Relaxed structures: La2Ir4CoAs3

One point defect at a time was put into La2Ir4CoAs3: Ir vacancy (site 1 of 3); Ir vacancy (site 2 of 3). The perfect cell has 30 atoms. Its lattice was held, and the atoms relaxed.

La2Ir4CoAs3 (P-4m2), spin-polarized, relaxed in r2SCAN:
{"group": "P-4m2", "cell": {"a": 4.224, "c": 10.237}, "sites": [["As", "1b", 0.5, 0.5, 0], ["As", "2g", 0, 0.5, 0.6377], ["Co", "1a", 0, 0, 0], ["Ir", "1c", 0.5, 0.5, 0.5], ["Ir", "1d", 0, 0, 0.5], ["Ir", "2g", 0, 0.5, 0.8761], ["La", "2g", 0, 0.5, 0.2451]]}

A neutral Ir vacancy (site 1 of 3) in La2Ir4CoAs3 (P-4m2), 30-atom cell, spin-polarized, relaxed in r2SCAN:
{"group": "C222", "cell": {"a": 5.974, "b": 17.921, "c": 10.237}, "sites": [["As", "2b", 0, 0.5, 0], ["As", "4g", 0, 0.165, 0], ["As", "4k", 0.25, 0.25, 0.6383], ["As", "8l", 0.2433, 0.4174, 0.371], ["Co", "2a", 0, 0, 0], ["Co", "4g", 0, 0.3343, 0], ["Ir", "2d", 0, 0, 0.5], ["Ir", "4h", 0, 0.1644, 0.5], ["Ir", "4h", 0, 0.3278, 0.5], ["Ir", "4k", 0.25, 0.25, 0.8778], ["Ir", "8l", 0.2481, 0.4174, 0.1272], ["La", "4k", 0.25, 0.25, 0.2446], ["La", "8l", 0.2468, 0.0821, 0.7511]]}

A neutral Ir vacancy (site 1 of 3) in La2Ir4CoAs3 (P-4m2), 30-atom cell, spin-polarized, relaxed in PBEsol:
{"group": "C222", "cell": {"a": 5.928, "b": 17.783, "c": 10.133}, "sites": [["As", "2b", 0, 0.5, 0], ["As", "4g", 0, 0.1647, 0], ["As", "4k", 0.25, 0.25, 0.6395], ["As", "8l", 0.241, 0.418, 0.3707], ["Co", "2a", 0, 0, 0], ["Co", "4g", 0, 0.3344, 0], ["Ir", "2d", 0, 0, 0.5], ["Ir", "4h", 0, 0.1644, 0.5], ["Ir", "4h", 0, 0.3282, 0.5], ["Ir", "4k", 0.25, 0.25, 0.8796], ["Ir", "8l", 0.248, 0.4173, 0.1266], ["La", "4k", 0.25, 0.25, 0.2424], ["La", "8l", 0.2455, 0.0825, 0.7543]]}

A neutral Ir vacancy (site 2 of 3) in La2Ir4CoAs3 (P-4m2), 30-atom cell, spin-polarized, relaxed in r2SCAN:
{"group": "C222", "cell": {"a": 5.974, "b": 17.921, "c": 10.237}, "sites": [["As", "2b", 0, 0.5, 0], ["As", "4g", 0, 0.1657, 0], ["As", "4k", 0.25, 0.25, 0.6373], ["As", "8l", 0.2433, 0.0825, 0.3705], ["Co", "2a", 0, 0, 0], ["Co", "4g", 0, 0.3347, 0], ["Ir", "2c", 0, 0.5, 0.5], ["Ir", "4h", 0, 0.1716, 0.5], ["Ir", "4h", 0, 0.3365, 0.5], ["Ir", "4k", 0.25, 0.25, 0.8765], ["Ir", "8l", 0.249, 0.0825, 0.127], ["La", "4k", 0.25, 0.25, 0.244], ["La", "8l", 0.2466, 0.4176, 0.7521]]}

A neutral Ir vacancy (site 2 of 3) in La2Ir4CoAs3 (P-4m2), 30-atom cell, spin-polarized, relaxed in PBEsol:
{"group": "C222", "cell": {"a": 5.928, "b": 17.783, "c": 10.133}, "sites": [["As", "2b", 0, 0.5, 0], ["As", "4g", 0, 0.165, 0], ["As", "4k", 0.25, 0.25, 0.6397], ["As", "8l", 0.24, 0.0819, 0.3706], ["Co", "2a", 0, 0, 0], ["Co", "4g", 0, 0.3357, 0], ["Ir", "2c", 0, 0.5, 0.5], ["Ir", "4h", 0, 0.172, 0.5], ["Ir", "4h", 0, 0.3359, 0.5], ["Ir", "4k", 0.25, 0.25, 0.8797], ["Ir", "8l", 0.2488, 0.0823, 0.1271], ["La", "4k", 0.25, 0.25, 0.2416], ["La", "8l", 0.2448, 0.4171, 0.7541]]}
